Relaxed structures: Zn3P2

Biaxial strain was applied to Zn3P2 in the (001) plane. Positive strain is tensile. The atoms and the rest of the lattice relaxed, so that the only stress is the imposed one.

Zn3P2 (Ia-3), relaxed in PBE (VASP):
{"group": "Ia-3", "cell": {"a": 11.461}, "sites": [["P", "8a", 0, 0, 0], ["P", "24d", 0, 0.25, 0.2591], ["Zn", "48e", 0.1087, 0.1448, 0.6183]]}

Zn3P2 (Ia-3), +1% biaxial strain in the (001) plane, relaxed in PBE (VASP):
{"group": "Ibca", "cell": {"a": 11.35, "b": 11.576, "c": 11.576}, "sites": [["P", "8a", 0, 0, 0], ["P", "8c", 0.2408, 0, 0.75], ["P", "8d", 0.25, 0.2413, 0.5], ["P", "8e", 0, 0.25, 0.2594], ["Zn", "16f", 0.1076, 0.1455, 0.6178], ["Zn", "16f", 0.1182, 0.1086, 0.3549], ["Zn", "16f", 0.1457, 0.1177, 0.8914]]}

Zn3P2 (Ia-3), +2% biaxial strain in the (001) plane, relaxed in PBE (VASP):
{"group": "Ibca", "cell": {"a": 11.24, "b": 11.69, "c": 11.69}, "sites": [["P", "8a", 0, 0, 0], ["P", "8c", 0.2406, 0, 0.75], ["P", "8d", 0.25, 0.2417, 0.5], ["P", "8e", 0, 0.25, 0.2596], ["Zn", "16f", 0.1063, 0.1463, 0.6172], ["Zn", "16f", 0.118, 0.1084, 0.3544], ["Zn", "16f", 0.1469, 0.1171, 0.8915]]}

Zn3P2 (Ia-3), +3% biaxial strain in the (001) plane, relaxed in PBE (VASP):
{"group": "Ibca", "cell": {"a": 11.113, "b": 11.805, "c": 11.805}, "sites": [["P", "8a", 0, 0, 0], ["P", "8c", 0.2408, 0, 0.75], ["P", "8d", 0.25, 0.2423, 0.5], ["P", "8e", 0, 0.25, 0.2591], ["Zn", "16f", 0.1056, 0.1465, 0.6163], ["Zn", "16f", 0.1177, 0.1091, 0.3541], ["Zn", "16f", 0.1478, 0.1165, 0.8913]]}

Zn3P2 (Ia-3), +3% biaxial strain in the (001) plane, other dimensions held, relaxed in PBE (VASP):
{"group": "Ibca", "cell": {"a": 11.461, "b": 11.805, "c": 11.805}, "sites": [["P", "8a", 0, 0, 0], ["P", "8c", 0.2421, 0, 0.75], ["P", "8d", 0.25, 0.2433, 0.5], ["P", "8e", 0, 0.25, 0.2577], ["Zn", "16f", 0.1062, 0.1492, 0.6144], ["Zn", "16f", 0.1151, 0.1075, 0.351], ["Zn", "16f", 0.1495, 0.1147, 0.8925]]}
